Relaxed structures: ZrB2

In ZrB2, a fraction x of the Zr atoms was replaced by V. Every composition used one cell of 9 atoms with 3 of these sites, and the atoms and the lattice relaxed.

Zr2VB6 (R-3m), relaxed in PBE (ABINIT):
{"group": "R-3m", "cell": {"a": 5.387, "c": 10.281}, "sites": [["B", "18g", 0, 0.3362, 0.5], ["V", "3a", 0, 0, 0], ["Zr", "6c", 0, 0, 0.3345]]}
